Computed properties of CaTaFe4 (F-43m)

CaTaFe4 was derived from CaZrFe4 (F-43m; itself made from YFe2 by substitution) by replacing Zr by Ta.

Method
GPAW relaxed the cell in PBEsol, with GPAW's PBE PAW data sets, plane waves to 550 eV, Gaussian smearing of 0.1 eV. That geometry also served for r2SCAN (GPAW). A copy was also relaxed with the machine-learned potential MACE-MPA-0.

Computing times, on virtual CPUs of a shared server
Method | k-points | One run
PBEsol (GPAW) | 10×10×10 | 1.8 min on 6 CPUs
r2SCAN (GPAW) | 10×10×10 | 3.6 min on 8 CPUs
MACE-MPA-0 | n/a | under 1 s on 1 CPU
One run is the wall time to compute the 6-atom cell from scratch, at fixed geometry with those k-points, plus any analysis of its bands, orbitals and charges, which differs between methods.

The density of states is a broadened average over interpolated bands, and can be 20% or more from the value at the Fermi level itself. The spins were started parallel, and another order may lie lower.

Properties
Property | PBEsol | MACE-MPA-0 | r2SCAN
Formation energy (eV/atom) | 0.121 | 0.139 | n/a
Spin moment per atom (μB) | 0.97 | n/a | 1.14
Volume per atom (Å³) | 13.78 | 14.60 | n/a
Bulk modulus (GPa) | n/a | 143 | n/a
Density of states at E_F (states/eV per atom) | 0.76 | n/a | 0.35

It has no band gap in PBEsol, and the states at the Fermi level are mainly Fe d.

Stability
At 0 K, MACE-MPA-0 finds no imaginary vibration in a supercell of 48 atoms. In PBEsol it is unstable against its elements.

Structure
The crystal is cubic (F-43m). Its primitive cell in JSON:
{"lattice_angstrom": [[0.0, 3.4575, 3.4575], [3.4575, 0.0, 3.4575], [3.4575, 3.4575, 0.0]], "species": ["Ca", "Fe", "Fe", "Fe", "Fe", "Ta"], "fractional": [[0.5, 0.5, 0.5], [0.8756, 0.3732, 0.8756], [0.8756, 0.8756, 0.3732], [0.3732, 0.8756, 0.8756], [0.8756, 0.8756, 0.8756], [0.25, 0.25, 0.25]]}